Relaxed structures: ScIn2GaN4

In ScIn2GaN4, one Sc atom in 4 was replaced by Mg, Zr or Cd. All runs used one cell of 32 atoms, in which the atoms and the lattice relaxed.

ScIn2GaN4 (Cm), relaxed in r2SCAN+D3(BJ):
{"group": "Cm", "cell": {"a": 10.514, "b": 3.194, "c": 5.521, "beta": 99.84}, "sites": [["Ga", "2a", 0.0029, 0.5, 0.502], ["In", "2a", 0.25, 0, 0.7468], ["In", "2a", 0.4986, 0.5, 0.0011], ["N", "2a", 0.1198, 0, 0.3783], ["N", "2a", 0.1216, 0.5, 0.8605], ["N", "2a", 0.3724, 0, 0.1414], ["N", "2a", 0.3828, 0.5, 0.6133], ["Sc", "2a", 0.2518, 0.5, 0.2566]]}

Mg substituting for Sc in ScIn2GaN4 (Cm), 1 in 4, relaxed in r2SCAN:
32
Lattice="-5.2833 -4.7922 -0.0025 -4.325 1.5971 -5.4403 6.2432 -1.5995 -5.4379" pbc="T T T"
N 0.49 -1.605 -10.135
In -0.974 -3.209 -9.483
N -2.513 -4.8 -8.791
N -2.492 -1.594 -8.777
Ga -3.857 -3.223 -8.168
Ga 1.425 -1.592 -8.156
N 0.085 -3.19 -7.514
N 0.046 -0.002 -7.499
Mg -1.469 -4.793 -6.831
Sc -6.734 -3.195 -6.839
Sc -1.457 -1.631 -6.829
N -2.862 -3.19 -6.208
N 2.426 -1.606 -6.198
N -2.835 -0.001 -6.209
In -4.29 -4.796 -5.459
In 0.967 -3.206 -5.451
In -4.306 -1.598 -5.45
N -0.444 -4.79 -4.651
N -5.744 -3.197 -4.687
N -0.463 -1.596 -4.69
In -1.925 -3.204 -4.075
In 3.36 -1.593 -4.076
In -1.933 0.013 -4.046
N -3.449 -4.793 -3.341
N -3.448 -1.59 -3.343
Ga -4.863 -3.194 -2.713
Ga 0.441 -1.596 -2.725
N -0.91 -3.183 -2.06
N -0.868 -0.008 -2.072
Sc -2.419 -1.566 -1.39
N -3.795 -3.195 -0.771
In -5.276 -4.783 -0.014

Mg substituting for Sc in ScIn2GaN4 (Cm), 1 in 4, relaxed in PBEsol:
32
Lattice="-5.2718 -4.7834 -0.0045 -4.3189 1.5954 -5.4266 6.2294 -1.5986 -5.4204" pbc="T T T"
N 0.484 -1.603 -10.106
In -0.979 -3.203 -9.458
N -2.513 -4.797 -8.771
N -2.491 -1.591 -8.752
Ga -3.859 -3.209 -8.141
Ga 1.41 -1.585 -8.13
N 0.081 -3.181 -7.491
N 0.036 -0.003 -7.473
Mg -1.46 -4.786 -6.811
Sc -6.717 -3.19 -6.82
Sc -1.451 -1.627 -6.807
N -2.857 -3.184 -6.202
N 2.422 -1.607 -6.189
N -2.825 -0.001 -6.202
In -4.278 -4.787 -5.445
In 0.97 -3.201 -5.435
In -4.294 -1.593 -5.435
N -5.736 -3.19 -4.678
N -0.467 -1.592 -4.68
N -0.444 -4.781 -4.635
In -1.925 -3.198 -4.063
In 3.348 -1.592 -4.063
In -1.934 0.012 -4.036
N -3.444 -4.789 -3.33
N -3.441 -1.597 -3.333
Ga -4.854 -3.184 -2.708
Ga 0.438 -1.591 -2.715
N -0.869 -0.009 -2.063
N -0.911 -3.179 -2.05
Sc -2.409 -1.565 -1.386
N -3.779 -3.19 -0.78
In -5.26 -4.774 -0.017

Mg substituting for Sc in ScIn2GaN4 (Cm), 1 in 4, relaxed in r2SCAN+D3(BJ):
32
Lattice="-5.2633 -4.7743 -0.0019 -4.3089 1.5921 -5.4185 6.2213 -1.5947 -5.4172" pbc="T T T"
N 0.49 -1.599 -10.094
In -0.971 -3.196 -9.446
N -2.501 -4.786 -8.756
N -2.483 -1.587 -8.744
Ga -3.841 -3.205 -8.129
Ga 1.419 -1.578 -8.12
N 0.085 -3.18 -7.485
N 0.047 -0.003 -7.47
Mg -1.458 -4.776 -6.803
Sc -6.705 -3.183 -6.808
Sc -1.446 -1.626 -6.799
N -2.851 -3.181 -6.189
N 2.418 -1.6 -6.179
N -2.825 -0.001 -6.186
In -4.273 -4.778 -5.436
In 0.964 -3.195 -5.43
In -4.289 -1.59 -5.427
N -5.724 -3.184 -4.671
N -0.464 -1.589 -4.675
N -0.444 -4.773 -4.636
In -1.918 -3.193 -4.059
In 3.346 -1.588 -4.062
In -1.928 0.013 -4.03
N -3.436 -4.778 -3.327
N -3.433 -1.593 -3.33
Ga -4.842 -3.178 -2.703
Ga 0.443 -1.589 -2.712
N -0.903 -3.174 -2.052
N -0.866 -0.006 -2.063
Sc -2.406 -1.56 -1.385
N -3.78 -3.184 -0.767
In -5.257 -4.764 -0.014

Mg substituting for Sc in ScIn2GaN4 (Cm), 1 in 4, relaxed in HSE06:
32
Lattice="-5.2654 -4.7763 -0.0015 -4.3131 1.5959 -5.4255 6.2263 -1.5977 -5.4232" pbc="T T T"
N 0.49 -1.599 -10.11
In -0.969 -3.198 -9.456
N -2.501 -4.787 -8.77
N -2.479 -1.584 -8.754
Ga -3.844 -3.21 -8.14
Ga 1.421 -1.584 -8.132
N 0.088 -3.177 -7.495
N 0.044 -0.003 -7.477
Mg -1.463 -4.778 -6.814
Sc -6.714 -3.181 -6.818
Sc -1.453 -1.622 -6.809
N -2.855 -3.178 -6.191
N 2.42 -1.604 -6.179
N -2.826 0.002 -6.189
In -4.272 -4.779 -5.441
In 0.966 -3.197 -5.435
In -4.291 -1.589 -5.434
N -5.727 -3.185 -4.677
N -0.463 -1.593 -4.681
N -0.438 -4.777 -4.633
In -1.916 -3.195 -4.062
In 3.351 -1.59 -4.066
In -1.928 0.014 -4.036
N -3.435 -4.777 -3.332
N -3.433 -1.586 -3.335
Ga -4.848 -3.18 -2.709
Ga 0.442 -1.589 -2.717
N -0.907 -3.175 -2.052
N -0.865 -0.012 -2.067
Sc -2.411 -1.56 -1.388
N -3.782 -3.184 -0.764
In -5.259 -4.766 -0.013

Zr substituting for Sc in ScIn2GaN4 (Cm), 1 in 4, relaxed in r2SCAN:
32
Lattice="-5.3 -4.8209 -0.0024 -4.3423 1.6109 -5.4957 6.2772 -1.6246 -5.5035" pbc="T T T"
N 0.528 -1.611 -10.23
In -0.945 -3.217 -9.634
N -2.484 -4.828 -8.857
N -2.515 -1.631 -8.86
Ga -3.903 -3.203 -8.271
Ga 1.408 -1.642 -8.284
N 0.029 -3.217 -7.567
N 0.065 0.006 -7.576
Zr -1.456 -4.832 -6.936
Sc -6.767 -3.215 -6.91
Sc -1.455 -1.598 -6.913
N -2.829 -3.226 -6.262
N 2.472 -1.611 -6.272
N -2.855 -0.003 -6.277
In -4.332 -4.827 -5.494
In -9.609 -3.217 -5.503
In 1.004 -3.222 -5.504
In -4.318 -1.609 -5.501
N -0.459 -4.833 -4.769
N -5.758 -3.213 -4.736
N -0.445 -1.622 -4.731
In -1.922 -3.216 -4.097
In 3.388 -1.623 -4.094
In -1.914 -0.019 -4.124
N -3.474 -4.833 -3.364
N -3.483 -1.604 -3.359
Ga -4.812 -3.233 -2.785
Ga 0.486 -1.647 -2.775
N -0.906 -3.215 -2.078
N -0.952 0.035 -2.061
Sc -2.421 -1.62 -1.423
N -3.818 -3.212 -0.777

Zr substituting for Sc in ScIn2GaN4 (Cm), 1 in 4, relaxed in PBEsol:
32
Lattice="-5.2878 -4.8144 -0.0054 -4.3309 1.6038 -5.4917 6.2474 -1.6089 -5.4864" pbc="T T T"
N 0.508 -1.599 -10.219
In -0.96 -3.203 -9.614
N -2.497 -4.811 -8.835
N -2.518 -1.625 -8.843
Ga 1.395 -1.619 -8.263
Ga -3.897 -3.197 -8.25
N 0.013 -3.216 -7.551
N 0.05 0.003 -7.558
Zr -1.445 -4.819 -6.908
Sc -6.746 -3.211 -6.901
Sc -1.454 -1.592 -6.9
N -2.826 -3.218 -6.267
N 2.457 -1.6 -6.271
N -2.846 -0.004 -6.28
In -4.321 -4.816 -5.486
In -9.577 -3.218 -5.499
In 0.998 -3.207 -5.489
In -4.304 -1.606 -5.496
N -0.479 -4.819 -4.775
N -5.75 -3.208 -4.74
N -0.454 -1.617 -4.733
In -1.928 -3.205 -4.088
In 3.363 -1.612 -4.08
In -1.917 -0.016 -4.12
N -3.474 -4.82 -3.355
N -3.48 -1.599 -3.35
Ga -4.807 -3.215 -2.781
Ga 0.466 -1.625 -2.763
N -0.919 -3.214 -2.07
N -0.955 0.018 -2.059
Sc -2.409 -1.621 -1.415
N -3.807 -3.209 -0.787

Zr substituting for Sc in ScIn2GaN4 (Cm), 1 in 4, relaxed in r2SCAN+D3(BJ):
32
Lattice="-5.2841 -4.8063 0.0001 -4.3236 1.6025 -5.4747 6.2524 -1.6101 -5.4825" pbc="T T T"
N 0.522 -1.599 -10.195
In -0.946 -3.2 -9.595
N -2.48 -4.81 -8.822
N -2.506 -1.625 -8.826
Ga -3.885 -3.187 -8.23
Ga 1.406 -1.623 -8.248
N 0.036 -3.21 -7.542
N 0.069 0.004 -7.549
Zr -1.446 -4.813 -6.898
Sc -6.738 -3.206 -6.878
Sc -1.446 -1.591 -6.882
N 2.457 -1.601 -6.252
N -2.845 -0.004 -6.256
N -2.825 -3.214 -6.243
In -4.319 -4.809 -5.469
In -9.574 -3.211 -5.477
In 0.998 -3.204 -5.479
In -4.303 -1.604 -5.479
N -0.466 -4.812 -4.754
N -5.742 -3.203 -4.72
N -0.448 -1.615 -4.717
In -1.921 -3.201 -4.077
In 3.368 -1.612 -4.076
In -1.91 -0.017 -4.109
N -3.463 -4.815 -3.351
N -3.469 -1.599 -3.347
Ga -4.798 -3.213 -2.767
Ga 0.476 -1.625 -2.756
N -0.903 -3.207 -2.071
N -0.938 0.023 -2.06
Sc -2.409 -1.616 -1.41
N -3.809 -3.203 -0.775

Zr substituting for Sc in ScIn2GaN4 (Cm), 1 in 4, relaxed in HSE06:
32
Lattice="-5.2844 -4.8033 -0.0016 -4.3312 1.6077 -5.4806 6.2598 -1.6189 -5.4866" pbc="T T T"
N 0.523 -1.603 -10.203
In -0.942 -3.204 -9.604
N -2.475 -4.805 -8.831
N -2.506 -1.62 -8.837
Ga 1.409 -1.629 -8.26
Ga -3.887 -3.191 -8.24
N 0.064 0.005 -7.554
N 0.028 -3.211 -7.545
Zr -1.446 -4.814 -6.907
Sc -6.746 -3.2 -6.886
Sc -1.45 -1.592 -6.891
N 2.463 -1.603 -6.257
N -2.85 -0.002 -6.262
N -2.824 -3.214 -6.249
In -4.317 -4.809 -5.475
In -9.58 -3.202 -5.486
In 1.003 -3.21 -5.486
In -4.305 -1.6 -5.485
N -0.465 -4.816 -4.764
N -5.746 -3.201 -4.728
N -0.447 -1.616 -4.72
In -1.916 -3.204 -4.083
In 3.379 -1.618 -4.081
In -1.909 -0.017 -4.111
N -3.464 -4.81 -3.355
N -3.471 -1.593 -3.352
Ga -4.8 -3.217 -2.776
Ga 0.486 -1.64 -2.765
N -0.904 -3.207 -2.071
N -0.954 0.035 -2.053
Sc -2.413 -1.612 -1.414
N -3.808 -3.2 -0.772

Cd substituting for Sc in ScIn2GaN4 (Cm), 1 in 4, relaxed in r2SCAN:
32
Lattice="-5.3087 -4.8115 -0.0002 -4.3458 1.6062 -5.472 6.2775 -1.608 -5.4727" pbc="T T T"
N 0.481 -1.6 -10.212
In -0.977 -3.217 -9.55
N -2.557 -4.841 -8.904
N -2.487 -1.587 -8.826
Ga -3.899 -3.227 -8.177
Ga 1.427 -1.577 -8.217
N 0.145 -3.162 -7.588
N 0.041 0.001 -7.531
Cd -1.434 -4.81 -6.86
Sc -6.772 -3.208 -6.882
Sc -1.477 -1.615 -6.867
N -2.947 -3.15 -6.244
N 2.393 -1.65 -6.219
N -2.834 0 -6.246
In -4.329 -4.816 -5.477
In 0.972 -3.233 -5.471
In -4.349 -1.58 -5.464
N -5.779 -3.207 -4.697
N -0.469 -1.622 -4.727
N -0.412 -4.806 -4.608
In -1.934 -3.21 -4.086
In 3.382 -1.602 -4.087
In -1.932 0.005 -4.079
N -3.437 -4.794 -3.377
N -3.45 -1.592 -3.366
Ga -4.854 -3.21 -2.756
Ga 0.448 -1.644 -2.739
N -0.921 -3.195 -2.059
N -0.795 -0.067 -2.12
Sc -2.44 -1.591 -1.402
N -3.812 -3.208 -0.775
In -5.299 -4.809 -0.035

Cd substituting for Sc in ScIn2GaN4 (Cm), 1 in 4, relaxed in PBEsol:
32
Lattice="-5.2945 -4.7995 -0.0032 -4.3373 1.6022 -5.4619 6.2579 -1.6044 -5.457" pbc="T T T"
N 0.473 -1.595 -10.189
In -0.983 -3.209 -9.53
N -2.558 -4.831 -8.885
N -2.486 -1.585 -8.804
Ga -3.898 -3.215 -8.156
Ga 1.413 -1.567 -8.198
N 0.138 -3.156 -7.568
N 0.031 0 -7.51
Sc -6.753 -3.201 -6.869
Sc -1.471 -1.613 -6.851
Cd -1.433 -4.798 -6.846
N -2.938 -3.145 -6.237
N 2.388 -1.644 -6.211
N -2.822 -0.002 -6.239
In -4.317 -4.804 -5.465
In 0.971 -3.227 -5.459
In -4.337 -1.574 -5.453
N -5.766 -3.198 -4.691
N -0.47 -1.619 -4.716
N -0.415 -4.794 -4.596
In -1.935 -3.202 -4.076
In 3.367 -1.597 -4.076
In -1.933 0.005 -4.072
N -3.434 -4.788 -3.364
N -3.444 -1.592 -3.357
Ga -4.847 -3.199 -2.751
Ga 0.447 -1.641 -2.736
N -0.923 -3.188 -2.051
N -0.798 -0.065 -2.114
Sc -2.429 -1.585 -1.399
N -3.794 -3.199 -0.783
In -5.281 -4.796 -0.042

Cd substituting for Sc in ScIn2GaN4 (Cm), 1 in 4, relaxed in r2SCAN+D3(BJ):
32
Lattice="-5.288 -4.7928 -0.0008 -4.3297 1.6001 -5.452 6.2529 -1.6024 -5.4518" pbc="T T T"
N 0.476 -1.593 -10.178
In -0.976 -3.205 -9.515
N -2.549 -4.819 -8.869
N -2.482 -1.587 -8.792
Ga -3.88 -3.212 -8.151
Ga 1.424 -1.573 -8.184
N 0.142 -3.149 -7.56
N 0.042 0 -7.505
Sc -6.74 -3.196 -6.856
Cd -1.426 -4.792 -6.832
Sc -1.466 -1.612 -6.839
N -2.934 -3.139 -6.215
N 2.382 -1.644 -6.197
N -2.826 0 -6.223
In -4.313 -4.797 -5.457
In 0.968 -3.221 -5.451
In -4.333 -1.574 -5.445
N -5.758 -3.194 -4.683
N -0.467 -1.615 -4.71
N -0.413 -4.789 -4.596
In -1.93 -3.197 -4.072
In 3.367 -1.596 -4.071
In -1.927 0.005 -4.065
N -3.428 -4.781 -3.363
N -3.441 -1.583 -3.352
Ga -4.833 -3.196 -2.741
Ga 0.452 -1.634 -2.729
N -0.917 -3.184 -2.054
N -0.795 -0.065 -2.113
Sc -2.425 -1.583 -1.395
N -3.8 -3.195 -0.778
In -5.279 -4.79 -0.036

Cd substituting for Sc in ScIn2GaN4 (Cm), 1 in 4, relaxed in HSE06:
32
Lattice="-5.2906 -4.7967 -0.0017 -4.3322 1.6009 -5.4594 6.2561 -1.6046 -5.4593" pbc="T T T"
N 0.479 -1.595 -10.188
In -0.973 -3.209 -9.529
N -2.55 -4.822 -8.884
N -2.481 -1.583 -8.806
Ga -3.885 -3.216 -8.158
Ga 1.42 -1.573 -8.196
N 0.142 -3.155 -7.569
N 0.038 0 -7.511
Sc -6.749 -3.199 -6.868
Cd -1.432 -4.796 -6.845
Sc -1.469 -1.611 -6.848
N -2.936 -3.139 -6.226
N 2.381 -1.647 -6.207
N -2.826 0.001 -6.227
In -4.315 -4.8 -5.463
In 0.971 -3.225 -5.457
In -4.335 -1.575 -5.451
N -5.76 -3.198 -4.686
N -0.47 -1.619 -4.723
N -0.409 -4.796 -4.605
In -1.929 -3.201 -4.078
In 3.371 -1.597 -4.074
In -1.925 0.003 -4.071
N -3.425 -4.782 -3.371
N -3.436 -1.587 -3.358
Ga -4.837 -3.2 -2.752
Ga 0.449 -1.64 -2.738
N -0.919 -3.188 -2.056
N -0.799 -0.071 -2.113
Sc -2.43 -1.586 -1.399
N -3.801 -3.199 -0.772
In -5.278 -4.796 -0.039
